Relaxed structures: PdNi

The amount of Cd in PdNi was varied, by putting it in place of one Pd atom in cells of 36, 16 and 8 atoms. In each cell the atoms and the lattice relaxed.

Cd substituting for Pd in PdNi (R-3m), 5.56% Cd, spin-polarized, relaxed in PBE:
36
Lattice="-4.0454 7.0067 0.0002 -4.0453 -7.0066 0 2.6967 -1.5569 8.5475" pbc="T T T"
Ni -4.051 -5.447 0.938
Ni -2.678 -3.084 0.948
Ni -6.743 -0.787 0.93
Ni -4.028 -0.788 0.928
Ni -1.365 -0.809 0.948
Ni -5.386 1.562 0.93
Ni -5.391 -3.109 0.953
Ni -2.7 1.553 0.953
Ni -4.068 3.905 0.965
Pd -2.697 -4.66 3.04
Pd -5.384 -0.006 3.037
Pd -0.009 -0.006 3.04
Pd -4.045 -2.334 3.085
Pd -1.35 -2.335 3.099
Pd -2.698 -0.001 3.085
Pd -4.047 2.334 3.087
Pd -1.347 2.335 3.085
Pd -2.696 4.674 3.087
Cd -2.697 -6.228 5.402
Pd -4.049 -3.886 5.473
Pd -1.345 -3.886 5.472
Pd -5.389 -1.563 5.474
Pd -2.697 -1.557 5.482
Pd -0.004 -1.563 5.472
Pd -4.038 0.778 5.474
Pd -1.356 0.778 5.473
Pd -2.697 3.114 5.467
Ni -1.324 -5.43 7.637
Ni -2.695 -3.126 7.602
Ni 0.005 -3.117 7.595
Ni -4.053 -0.774 7.605
Ni -1.337 -0.774 7.602
Ni 1.344 -0.809 7.637
Ni -2.694 1.566 7.606
Ni -0.028 1.573 7.644
Ni -1.355 3.885 7.606

Cd substituting for Pd in PdNi (R-3m), 12.5% Cd, spin-polarized, relaxed in PBE:
{"group": "R3m", "cell": {"a": 5.411, "c": 25.723}, "sites": [["Cd", "3a", 0, 0, 0.3774], ["Ni", "3a", 0, 0, 0.1299], ["Ni", "3a", 0, 0, 0.8706], ["Ni", "9b", 0.1672, 0.3343, 0.2034], ["Ni", "9b", 0.1691, 0.3381, 0.4644], ["Pd", "3a", 0, 0, 0.6206], ["Pd", "9b", 0.0017, 0.5009, 0.6191], ["Pd", "9b", 0.1668, 0.3336, 0.7136]]}

Cd substituting for Pd in PdNi (R-3m), 25% Cd, spin-polarized, relaxed in PBE:
8
Lattice="-1.369 2.3711 0 1.369 2.3711 0 -1.369 0.7904 -17.0906" pbc="T T T"
Ni -1.369 2.371 -16.07
Pd 0 3.162 -13.976
Pd -1.369 3.952 -11.622
Ni -1.369 2.371 -9.528
Ni 0 3.162 -7.672
Pd 0 1.581 -5.55
Cd -1.369 2.371 -3.113
Ni 0 3.162 -0.832
